Relaxed structures: MgCu2GeTe4

In MgCu2GeTe4, every Ge atom was replaced by Si or Sn. Each began in the structure of MgCu2GeTe4, and the atoms and the lattice relaxed within its symmetry.

MgCu2SiTe4 (Amm2), relaxed in PBEsol (GPAW):
{"group": "Amm2", "cell": {"a": 4.374, "b": 8.543, "c": 11.734}, "sites": [["Cu", "4e", 0.5, 0.2454, 0.2507], ["Mg", "2a", 0, 0, 0.0047], ["Si", "2a", 0, 0, 0.4973], ["Te", "2b", 0.5, 0, 0.1333], ["Te", "2b", 0.5, 0, 0.6334], ["Te", "4d", 0, 0.2381, 0.365]]}

MgCu2SnTe4 (Amm2), relaxed in PBEsol (GPAW):
{"group": "Amm2", "cell": {"a": 4.386, "b": 8.685, "c": 12.306}, "sites": [["Cu", "4e", 0.5, 0.2444, 0.2501], ["Mg", "2a", 0, 0, 0.0102], ["Sn", "2a", 0, 0, 0.4916], ["Te", "2b", 0.5, 0, 0.1382], ["Te", "2b", 0.5, 0, 0.646], ["Te", "4d", 0, 0.2384, 0.857]]}

MgCu2SiTe4 (Amm2), held on the lattice of MgCu2GeTe4, relaxed in r2SCAN (VASP):
{"group": "Amm2", "cell": {"a": 4.401, "b": 8.65, "c": 12.046}, "sites": [["Cu", "4e", 0.5, 0.2442, 0.2497], ["Mg", "2a", 0, 0, 0.0066], ["Si", "2a", 0, 0, 0.4946], ["Te", "2b", 0.5, 0, 0.1327], ["Te", "2b", 0.5, 0, 0.6312], ["Te", "4d", 0, 0.238, 0.3678]]}

MgCu2SiTe4 (Amm2), held on the lattice of MgCu2GeTe4, relaxed in PBEsol (GPAW):
{"group": "Amm2", "cell": {"a": 4.367, "b": 8.596, "c": 11.945}, "sites": [["Cu", "4e", 0.5, 0.2452, 0.25], ["Mg", "2a", 0, 0, 0.0052], ["Si", "2a", 0, 0, 0.4959], ["Te", "2b", 0.5, 0, 0.1344], ["Te", "2b", 0.5, 0, 0.6334], ["Te", "4d", 0, 0.2384, 0.3656]]}
